Relaxed structures from a DFT study of B on O's site in TiO2 (I41/amd)

They can include metastable forms and reference structures, such as a clean host or a free molecule. Learned potentials proposed many of the starting structures, and made any amorphous part.

A periodic cell (BO47Ti24, charge +3), relaxed in DD-RSH-CAM:
72
Lattice="0 0 9.58 -7.5551 7.5551 0 -9.4438 -1.8888 4.79" pbc="T T T"
B -1.291 0.949 1.188
Ti -3.905 2.821 1.169
Ti -7.403 6.486 1.184
O -1.796 -0.294 1.426
O -5.674 2.88 1.615
O -3.678 2.869 3.081
O -7.594 6.55 3.111
O -11.217 6.569 3.075
O -7.526 2.798 3.178
Ti -5.638 -0.971 3.599
Ti -9.434 2.834 3.598
Ti -5.664 2.84 3.607
Ti -9.415 6.621 3.715
O -5.582 0.935 3.995
O -13.165 4.711 4.027
O -9.401 4.694 4.041
O -5.634 4.719 4.018
O -9.353 0.869 4.074
O -1.851 0.946 4.083
O -5.615 -0.955 5.535
O -5.655 2.825 5.543
O -13.137 2.805 5.572
O -9.507 2.818 5.588
O -9.435 6.601 5.573
Ti -5.621 0.922 5.944
Ti -9.313 1.023 5.981
Ti -1.902 0.96 6.036
Ti -13.139 4.7 5.983
Ti -9.41 4.708 6.016
Ti -5.636 4.708 5.994
O -11.249 0.294 6.229
O -7.545 0.849 6.376
O -3.77 0.947 6.4
O -11.301 4.729 6.434
O -7.536 4.702 6.427
O -15.075 4.759 6.391
O -9.486 1.004 7.91
O -5.696 0.95 7.918
O -1.892 0.942 7.978
O -13.214 4.722 7.957
O -5.647 4.722 7.957
O -9.412 4.754 7.964
Ti -7.549 0.927 8.391
Ti -3.83 0.959 8.36
Ti -15.073 4.708 8.392
Ti -11.306 4.745 8.391
Ti -7.529 4.7 8.373
Ti -11.325 0.953 8.52
O -7.579 -0.946 8.801
O -7.542 2.841 8.816
O -3.773 2.834 8.787
O -11.313 2.859 8.843
O -11.335 6.621 8.79
O -7.452 6.687 8.873
O -7.547 0.933 10.334
O -4 0.953 10.296
O -15.117 4.718 10.335
O -11.337 0.955 10.37
O -7.624 4.716 10.366
O -11.227 4.769 10.374
Ti -11.432 6.665 10.741
Ti -7.542 -0.976 10.769
Ti -7.585 2.78 10.783
Ti -11.323 2.918 10.795
O -5.655 -0.977 11.182
O -9.431 -0.937 11.207
O -9.423 2.818 11.229
O -13.194 2.873 11.207
O -7.498 -0.955 12.733
O -11.297 2.808 12.753
Ti -9.418 -0.944 13.08
Ti -13.195 2.824 13.169

A periodic cell (BO47Ti24, charge +2, net moment 1 μB), relaxed in DD-RSH-CAM:
72
Lattice="0 0 9.58 -7.5551 7.5551 0 -9.4438 -1.8888 4.79" pbc="T T T"
Ti -3.803 2.851 1.204
Ti -7.524 6.438 1.266
O -5.676 2.819 1.633
O -9.422 6.677 1.598
O -11.336 6.673 3.143
O -7.606 2.783 3.168
O -3.822 2.821 3.184
O -7.545 6.597 3.168
Ti -9.46 3.167 3.496
Ti -9.451 6.77 3.53
Ti -5.652 -0.95 3.577
Ti -5.712 2.813 3.6
O -9.453 4.865 3.907
O -5.718 0.931 4.022
O -1.892 1.011 3.991
O -13.183 4.724 4.007
O -5.683 4.7 4.004
O -9.434 0.131 4.647
O -9.449 2.939 5.391
O -5.716 -0.941 5.546
O -9.486 6.646 5.523
B -9.39 -0.745 5.592
O -13.237 2.833 5.552
O -5.685 2.822 5.557
Ti -5.688 0.938 5.985
Ti -1.97 0.994 5.957
Ti -13.211 4.724 5.967
Ti -5.651 4.703 5.977
Ti -9.452 4.835 5.997
O -3.807 0.964 6.385
Ti -9.468 1.332 6.351
O -15.109 4.693 6.394
O -7.555 4.738 6.395
O -11.332 4.759 6.397
O -11.34 1.047 6.498
O -7.575 0.998 6.498
O -1.878 0.913 7.875
O -13.22 4.729 7.933
O -9.449 4.651 7.902
O -5.66 4.688 7.94
O -5.64 0.914 7.971
O -9.455 1.12 8.154
Ti -7.531 4.593 8.345
Ti -7.485 0.886 8.428
Ti -11.441 1.02 8.439
Ti -3.772 0.966 8.379
Ti -15.089 4.678 8.373
Ti -11.354 4.756 8.374
O -7.533 -0.968 8.78
O -7.478 2.787 8.811
O -3.746 2.838 8.806
O -11.413 2.877 8.832
O -7.57 6.497 8.779
O -11.301 6.625 8.795
O -3.75 0.97 10.332
O -7.569 4.641 10.327
O -15.062 4.692 10.322
O -11.318 4.755 10.35
O -7.548 0.906 10.376
O -11.369 0.971 10.382
Ti -7.469 -0.988 10.726
Ti -7.552 2.77 10.78
Ti -11.348 2.878 10.776
Ti -11.312 6.632 10.754
O -9.442 -1.049 11.056
O -5.639 -0.933 11.175
O -13.214 2.85 11.216
O -9.45 2.871 11.162
O -7.557 -1.037 12.67
O -11.302 2.817 12.751
Ti -9.43 -1.296 12.859
Ti -13.218 2.831 13.168

A periodic cell (BO47Ti24, charge +1), relaxed in DD-RSH-CAM:
72
Lattice="0 0 9.58 -7.5551 7.5551 0 -9.4438 -1.8888 4.79" pbc="T T T"
Ti -3.794 2.849 1.213
Ti -7.535 6.527 1.173
O -5.674 2.823 1.639
O -9.416 6.698 1.581
O -11.328 6.66 3.137
O -7.603 2.787 3.172
O -3.824 2.815 3.196
O -7.548 6.61 3.161
Ti -9.456 3.146 3.521
Ti -9.422 6.761 3.524
Ti -5.645 -0.951 3.572
Ti -5.706 2.81 3.601
O -9.453 4.857 3.894
O -5.718 0.927 4.021
O -1.903 1.001 3.999
O -13.178 4.72 4.008
O -5.69 4.701 4
O -9.438 0.246 4.533
O -9.458 2.946 5.382
O -5.704 -0.941 5.548
B -9.427 -0.645 5.529
O -9.463 6.635 5.516
O -13.256 2.836 5.554
O -5.669 2.824 5.555
Ti -5.678 0.939 5.995
Ti -1.931 0.976 5.971
Ti -13.222 4.729 5.969
Ti -5.655 4.708 5.976
Ti -9.45 4.806 5.993
Ti -9.456 1.262 6.344
O -3.798 0.962 6.393
O -15.123 4.738 6.378
O -7.556 4.718 6.393
O -11.337 4.76 6.399
O -7.546 1.025 6.509
O -11.361 1.068 6.512
O -1.885 0.866 7.886
O -9.453 4.641 7.902
O -13.229 4.712 7.928
O -5.66 4.672 7.939
O -5.631 0.908 7.98
O -9.452 1.069 8.172
Ti -7.495 0.879 8.435
Ti -11.424 1.005 8.443
Ti -3.768 0.958 8.377
Ti -7.538 4.586 8.355
Ti -15.124 4.682 8.365
Ti -11.363 4.746 8.372
O -7.526 -0.974 8.788
O -7.485 2.776 8.82
O -3.733 2.836 8.81
O -11.407 2.87 8.837
O -7.561 6.459 8.774
O -11.314 6.614 8.797
O -3.754 0.968 10.337
O -7.571 4.644 10.33
O -15.088 4.689 10.319
O -7.534 0.903 10.384
O -11.373 0.964 10.392
O -11.31 4.749 10.352
Ti -7.506 -0.979 10.743
Ti -7.555 2.793 10.782
Ti -11.339 2.866 10.78
Ti -11.323 6.628 10.758
O -9.441 -1.001 11.079
O -5.641 -0.937 11.177
O -13.216 2.858 11.216
O -9.451 2.852 11.16
O -7.541 -1.065 12.678
O -11.306 2.816 12.751
Ti -9.425 -1.261 12.953
Ti -13.219 2.828 13.169

A periodic cell (BO47Ti24, charge -2, net moment 1 μB), relaxed in DD-RSH-CAM:
72
Lattice="0 0 9.58 -7.5551 7.5551 0 -9.4438 -1.8888 4.79" pbc="T T T"
Ti -3.761 2.84 1.213
Ti -7.519 6.54 1.206
O -5.662 2.826 1.62
O -9.469 6.531 1.648
O -7.549 2.881 3.149
O -3.794 2.817 3.174
O -7.531 6.53 3.221
O -11.348 6.639 3.172
Ti -5.69 -0.942 3.576
Ti -9.442 2.828 3.591
Ti -5.666 2.835 3.584
Ti -9.432 6.615 3.567
O -5.683 0.947 4.016
O -9.321 1.02 3.993
O -1.875 0.968 3.981
O -13.218 4.716 4.013
O -5.625 4.71 4.025
O -9.443 4.777 3.993
O -9.531 2.955 5.513
O -5.679 -0.948 5.553
O -13.236 2.842 5.554
O -5.673 2.826 5.558
O -9.469 6.643 5.551
B -9.844 -0.946 5.712
Ti -5.64 0.94 5.989
Ti -9.405 1.014 5.996
Ti -1.84 0.954 5.981
Ti -13.215 4.728 5.989
Ti -5.665 4.711 5.985
Ti -9.441 4.761 5.966
O -7.533 0.952 6.423
O -3.791 0.959 6.401
O -11.364 1.054 6.446
O -15.083 4.71 6.423
O -7.552 4.721 6.389
O -11.339 4.769 6.421
O -1.918 0.94 7.907
O -9.44 4.713 7.947
O -5.649 4.666 7.938
O -5.643 0.905 7.956
O -9.435 1.026 8.014
O -13.207 4.721 7.957
Ti -11.305 0.943 8.372
Ti -7.557 0.93 8.376
Ti -3.768 0.942 8.381
Ti -15.127 4.73 8.393
Ti -11.335 4.728 8.382
Ti -7.56 4.716 8.38
O -7.547 -0.967 8.797
O -7.489 2.773 8.778
O -3.76 2.832 8.815
O -11.344 2.852 8.812
O -7.434 6.53 8.777
O -11.312 6.612 8.818
O -7.548 0.912 10.35
O -11.358 0.955 10.344
O -7.636 4.599 10.298
O -3.742 0.949 10.362
O -15.103 4.705 10.358
O -11.345 4.72 10.353
Ti -7.596 -0.954 10.802
Ti -11.324 2.833 10.769
Ti -7.555 2.801 10.766
Ti -11.331 6.607 10.798
O -9.45 -0.943 11.101
O -5.656 -0.949 11.195
O -13.217 2.836 11.201
O -9.456 2.803 11.187
O -7.533 -0.956 12.723
O -11.336 2.834 12.739
Ti -13.222 2.831 13.166
Ti -9.485 -0.949 13.296

A periodic cell (BO47Ti24, charge -3), relaxed in DD-RSH-CAM:
72
Lattice="0 0 9.58 -7.5551 7.5551 0 -9.4438 -1.8888 4.79" pbc="T T T"
Ti -3.749 2.845 1.222
Ti -7.53 6.609 1.174
O -5.664 2.827 1.626
O -9.492 6.459 1.662
O -3.801 2.806 3.183
O -7.552 2.884 3.151
O -7.533 6.55 3.231
O -11.358 6.653 3.183
Ti -5.702 -0.938 3.576
Ti -9.442 2.822 3.602
Ti -5.667 2.833 3.585
Ti -9.433 6.612 3.557
O -5.7 0.948 4.021
O -9.344 1.023 3.962
O -1.888 0.966 3.975
O -13.223 4.719 4.012
O -5.628 4.71 4.024
O -9.449 4.782 3.999
O -9.507 2.951 5.509
O -5.673 -0.947 5.556
O -13.251 2.847 5.55
O -5.668 2.829 5.56
O -9.472 6.641 5.554
B -9.811 -0.942 5.692
Ti -9.406 0.949 5.966
Ti -5.645 0.942 6
Ti -1.842 0.947 5.972
Ti -13.226 4.732 5.997
Ti -9.439 4.749 5.964
Ti -5.67 4.717 5.985
O -7.51 0.971 6.44
O -3.792 0.962 6.402
O -15.068 4.699 6.438
O -7.549 4.72 6.387
O -11.337 4.757 6.423
O -11.384 1.118 6.459
O -1.914 0.941 7.889
O -5.648 4.668 7.941
O -5.627 0.902 7.969
O -9.433 1.004 8.025
O -13.198 4.722 7.964
O -9.439 4.702 7.952
Ti -11.289 0.937 8.363
Ti -7.557 0.93 8.372
Ti -3.751 0.941 8.388
Ti -15.139 4.731 8.383
Ti -11.332 4.723 8.383
Ti -7.56 4.725 8.393
O -7.458 6.529 8.749
O -7.534 -0.969 8.796
O -7.49 2.766 8.78
O -3.752 2.834 8.819
O -11.34 2.85 8.813
O -11.297 6.611 8.822
O -11.358 0.956 10.342
O -7.61 4.602 10.295
O -7.543 0.915 10.356
O -3.731 0.95 10.368
O -15.099 4.701 10.36
O -11.369 4.713 10.351
Ti -7.607 -0.949 10.799
Ti -11.323 2.83 10.768
Ti -7.555 2.813 10.762
Ti -11.325 6.602 10.806
O -9.45 -0.947 11.063
O -5.655 -0.951 11.199
O -13.22 2.829 11.204
O -9.459 2.816 11.181
O -7.536 -0.955 12.711
O -11.34 2.843 12.742
Ti -13.223 2.833 13.168
Ti -9.491 -0.945 13.328

A periodic cell (BO47Ti24, charge +4, net moment 1 μB), relaxed in DD-RSH-CAM:
72
Lattice="0 0 9.58 -7.5551 7.5551 0 -9.4438 -1.8888 4.79" pbc="T T T"
Ti -3.958 2.983 1.177
Ti -7.408 6.372 1.236
B -2.221 0.962 1.293
O -1.686 -0.275 1.478
O -5.686 2.848 1.591
O -3.686 2.899 3.058
O -11.202 6.549 3.059
O -7.561 6.493 3.143
O -7.529 2.74 3.167
Ti -5.627 -0.954 3.59
Ti -5.652 2.812 3.62
Ti -9.437 2.918 3.574
Ti -9.388 6.665 3.676
O -5.544 0.937 4.002
O -1.866 0.956 3.997
O -13.138 4.714 4.009
O -9.408 4.674 3.969
O -5.619 4.695 4.013
O -9.353 0.71 4.237
O -5.649 -0.95 5.523
O -5.682 2.818 5.545
O -9.406 6.556 5.508
O -13.138 2.852 5.577
O -9.496 2.862 5.581
Ti -5.65 0.94 5.972
Ti -1.899 0.961 5.989
Ti -9.329 1.16 6.037
Ti -5.64 4.712 5.984
Ti -13.148 4.771 5.979
Ti -9.405 4.781 6.015
O -11.14 0.31 6.269
O -7.568 0.846 6.395
O -3.844 0.949 6.443
O -15.081 4.738 6.399
O -7.523 4.683 6.42
O -11.297 4.76 6.423
O -9.469 1.057 7.947
O -13.2 4.744 7.944
O -9.395 4.816 7.948
O -5.705 0.937 7.962
O -1.877 0.957 7.977
O -5.653 4.755 7.969
Ti -3.773 0.957 8.275
Ti -7.529 0.873 8.382
Ti -7.512 4.593 8.351
Ti -15.052 4.68 8.39
Ti -11.297 4.742 8.356
Ti -11.309 0.972 8.482
O -7.592 -0.973 8.78
O -7.547 2.828 8.784
O -3.838 2.81 8.839
O -11.315 2.892 8.783
O -11.36 6.66 8.834
O -7.453 6.864 9.039
O -7.535 0.923 10.323
O -11.333 1.023 10.303
O -15.068 4.697 10.33
O -11.204 4.732 10.365
O -7.603 4.671 10.352
O -3.546 0.962 10.502
Ti -7.531 -0.995 10.742
Ti -7.606 2.72 10.794
Ti -11.33 2.837 10.771
Ti -11.447 6.493 10.751
O -5.618 -0.936 11.137
O -9.35 -0.957 11.174
O -9.425 2.811 11.223
O -13.196 2.856 11.215
O -7.447 -0.952 12.695
O -11.299 2.745 12.749
Ti -9.394 -0.941 12.991
Ti -13.184 2.843 13.148
